In6Ga6S6Te5Se (P31m)

In6Ga6S6Te5Se was derived from InGaSSe (P-6m2; itself made from InSe by substitution) by replacing 83.3% of the Se by Te in an ordered pattern.

Structure relaxed by PBE+D3(BJ) in the program VASP. Relaxed separately: the machine-learned potential PET-OMat-S+D3(BJ).

Computing times, on virtual CPUs of a shared server
Method | k-points | One run
PBE+D3(BJ) (VASP) | 4×4×1 | 5.6 min on 2 CPUs
HSE06 (VASP) | 2×2×1 | 19 min on 4 CPUs
PET-OMat-S+D3(BJ) | n/a | under 1 s on 1 CPU
One run is the wall time to compute the 24-atom cell from scratch, at fixed geometry with those k-points, plus any analysis of its bands, orbitals and charges, which differs between methods.

The formation energy's elemental references include the S8 molecule.

The crystal is trigonal, P31m (No. 157), with a = 6.804 Å, c = 16.501 Å. Its sites are S 3c (0, 0.3336, 0.1291), 3c (0, 0.3327, 0.8686); Ga 2b (1/3, 2/3, 0.0734), 1a (0, 0, 0.0732), 2b (1/3, 2/3, 0.9242), 1a (0, 0, 0.9239); Te 2b (1/3, 2/3, 0.3216), 1a (0, 0, 0.3183), 2b (1/3, 2/3, 0.6825); Se 1a (0, 0, 0.6713); In 3c (0, 0.6701, 0.4190), 3c (0, 0.6751, 0.5866).

Property | Method and value
Formation energy (eV/atom) | PBE+D3(BJ) gives −0.393, PET-OMat-S+D3(BJ) gives −0.400
Volume per atom (Å³) | PBE+D3(BJ) gives 27.56, PET-OMat-S+D3(BJ) gives 27.59
Bulk modulus (GPa) | PET-OMat-S+D3(BJ) gives 26

It has no band gap in PBE+D3(BJ).

At 0 K, PET-OMat-S+D3(BJ) finds no imaginary vibration at the zone centre.